Crystal record: WTeCrMoS12 (P4)

This crystal was built from WMoO6 (P4cc; itself made from WO3 by substitution) by replacing 50% of the W by Te in an ordered pattern, then replacing 50% of the Mo by Cr in an ordered pattern, then replacing O by S.

Method
Structure relaxed by PBEsol in our DFT code. Relaxed separately: the machine-learned potential PET-OMAD-S.

Computing times, on virtual CPUs of a shared Intel Xeon (Granite Rapids) server
Method | k-points | One run
PBEsol (our DFT code) | 5×5×3 | 1.8 min on 1 CPU
SCAN (VASP) | 5×5×3 | not given
PET-OMAD-S | n/a | under 1 s on 1 CPU
One run is the wall time to compute the 16-atom cell from scratch, at fixed geometry with those k-points, plus any analysis of its bands, orbitals and charges, which differs between methods.

An atom moved by 1.1 Å as the cell relaxed, so its bonds may not be those that it was built with. The cell's proportions changed by 42% as it relaxed. A machine-learned potential finds that this structure, once disturbed, distorts and gains at least 27 meV per atom. The properties listed below are for a state with no moment on Cr. Spin-orbit coupling is left out of the properties listed below, though the crystal holds Te and W. The formation energy's elemental references include the S8 molecule. A review of the runs doubts the band gap, as the smearing may have much effect on the result.

Structure
The crystal is tetragonal (P4). Its primitive cell in POSCAR format:
WTeCrMoS12
1.0
0 0 5.7661
-5.7661 0 0
0 -12.3339 0
S Cr Mo Te W
12 1 1 1 1
Direct
0.3607 0.8607 0.747
0.8824 0.3551 0.2841
0.3551 0.1176 0.2841
0.1176 0.6449 0.2841
0.8607 0.6393 0.747
0.6393 0.1393 0.747
0.1393 0.3607 0.747
0.6449 0.8824 0.2841
0 0 0.0695
0.5 0.5 0.522
0 0 0.5222
0.5 0.5 0.9828
0 0 0.2301
0 0 0.6917
0.5 0.5 0.1643
0.5 0.5 0.6928

Properties
Property | PBEsol | PET-OMAD-S
Band gap (eV) | 0.15 | n/a
Formation energy (eV/atom) | −0.187 | n/a
Volume per atom (Å³) | 25.63 | 25.61

The PBEsol gap is so narrow that the bands may be crossed or inverted.

Stability
At 0 K, PET-OMAD-S finds it unstable, with imaginary vibration at the zone centre (down to 53i cm⁻¹).